Computed properties of Nb2WReS8 (Pm)

This crystal was modelled from Nb2WReSe8 (Pmm2; itself made from WSe2 by substitution) by replacing Se by S, then rearranging the Nb and W atoms into a pattern of space group Pm.

Our DFT code relaxed the cell in r2SCAN+rVV10, with our DFT code's soft PAW datasets, plane waves to 500 eV, Gaussian smearing of 0.1 eV. That geometry also served for the hybrid HSE06 (our DFT code). A copy was also relaxed with rVV10 (our DFT code).

Computing times, on virtual CPUs of a shared AMD EPYC server
Method | k-points | One run
r2SCAN+rVV10 (our DFT code) | 6×6×3 | 4.2 min on 2 CPUs
r2SCAN+rVV10 (VASP) | 6×6×3 | not given
rVV10 (our DFT code) | 6×6×3 | 2 min on 2 CPUs
HSE06 (our DFT code) | 6×6×3 | 3.1 min on 12 CPUs
One run is the wall time to compute the 24-atom cell from scratch, at fixed geometry with those k-points, plus any analysis of its bands, orbitals and charges, which differs between methods.

The formation energy's elemental references include the S8 molecule. HSE06 tends to make a metal's bands too wide and its moments too large, so a GGA is often nearer to measurement. The density of states is a broadened average over interpolated bands, and can be 20% or more from the value at the Fermi level itself.

The crystal is monoclinic, Pm (No. 6), with a = 6.460 Å, b = 12.312 Å, c = 6.462 Å, β = 119.9°. Its sites are S 2c (0.176, 0.1244, 0.338), 2c (0.176, 0.1244, 0.838), 2c (0.330, 0.3718, 0.161), 2c (0.335, 0.3751, 0.671), 2c (0.659, 0.1279, 0.329), 2c (0.659, 0.1279, 0.830), 2c (0.835, 0.3750, 0.671), 2c (0.830, 0.3719, 0.161); Nb 1b (0.163, 1/2, 0.327), 1b (0.663, 1/2, 0.328), 1a (0.834, 0, 0.667), 1a (0.834, 0, 0.167); W 1b (0.168, 1/2, 0.838), 1b (0.667, 1/2, 0.837); Re 1a (0.337, 0, 0.169), 1a (0.337, 0, 0.669).

Property | r2SCAN+rVV10 | HSE06 | rVV10
Formation energy (eV/atom) | −1.114 | n/a | −1.007
Volume per atom (Å³) | 18.56 | n/a | 19.05
Density of states within 0.4 eV of E_F (states/eV per atom) | 0.26 | 0.20 | 0.29

It has no band gap in r2SCAN+rVV10, and the states at the Fermi level are mainly Nb d, W d and S p. It has none in HSE06 either. The tight-binding model GFN1-xTB disagrees on the density of states within 0.4 eV of E_F, giving 0.45 states/eV per atom.